Relaxed structures: MgPSe3

In MgPSe3, a fraction x of the P atoms was replaced by As. Every composition used one cell of 10 atoms with 2 of these sites, and the atoms and the lattice relaxed.

MgPSe3 (R-3), relaxed in r2SCAN+rVV10 (VASP):
{"group": "R-3", "cell": {"a": 6.388, "c": 20.217}, "sites": [["Mg", "6c", 0, 0, 0.1677], ["P", "6c", 0, 0, 0.4452], ["Se", "18f", 0.0015, 0.6632, 0.2513]]}

Mg2AsPSe6 (R3), relaxed in rVV10 (our DFT code):
{"group": "R3", "cell": {"a": 6.539, "c": 20.277}, "sites": [["As", "3a", 0, 0, 0.442], ["Mg", "3a", 0, 0, 0.1686], ["Mg", "3a", 0, 0, 0.8311], ["P", "3a", 0, 0, 0.5594], ["Se", "9b", 0.0057, 0.3344, 0.587], ["Se", "9b", 0.0208, 0.6805, 0.746]]}

Mg2AsPSe6 (R3), relaxed in r2SCAN+D3(BJ) (our DFT code):
{"group": "R3", "cell": {"a": 6.435, "c": 20.27}, "sites": [["As", "3a", 0, 0, 0.4435], ["Mg", "3a", 0, 0, 0.1674], ["Mg", "3a", 0, 0, 0.8323], ["P", "3a", 0, 0, 0.5581], ["Se", "9b", 0.0024, 0.3383, 0.252], ["Se", "9b", 0.0149, 0.6785, 0.7476]]}

Mg2AsPSe6 (R3), relaxed in LDA (Quantum ESPRESSO):
{"group": "R3", "cell": {"a": 6.351, "c": 19.677}, "sites": [["As", "3a", 0, 0, 0.4416], ["Mg", "3a", 0, 0, 0.17], ["Mg", "3a", 0, 0, 0.83], ["P", "3a", 0, 0, 0.5597], ["Se", "9b", 0.0094, 0.3387, 0.588], ["Se", "9b", 0.0252, 0.6804, 0.7449]]}

Mg2AsPSe6 (R3), relaxed in r2SCAN+rVV10 (VASP):
{"group": "R3", "cell": {"a": 6.444, "c": 20.311}, "sites": [["As", "3a", 0, 0, 0.5565], ["Mg", "3a", 0, 0, 0.1676], ["Mg", "3a", 0, 0, 0.8327], ["P", "3a", 0, 0, 0.442], ["Se", "9b", 0.003, 0.6546, 0.5856], ["Se", "9b", 0.005, 0.336, 0.0815]]}

MgAsSe3 (R-3), relaxed in rVV10 (our DFT code):
{"group": "R-3", "cell": {"a": 6.597, "c": 20.34}, "sites": [["As", "6c", 0, 0, 0.4389], ["Mg", "6c", 0, 0, 0.1687], ["Se", "18f", 0.0062, 0.653, 0.5878]]}

MgAsSe3 (R-3), relaxed in r2SCAN+rVV10 (VASP):
{"group": "R-3", "cell": {"a": 6.497, "c": 20.361}, "sites": [["As", "6c", 0, 0, 0.4405], ["Mg", "6c", 0, 0, 0.1672], ["Se", "18f", 0.0018, 0.6545, 0.5861]]}
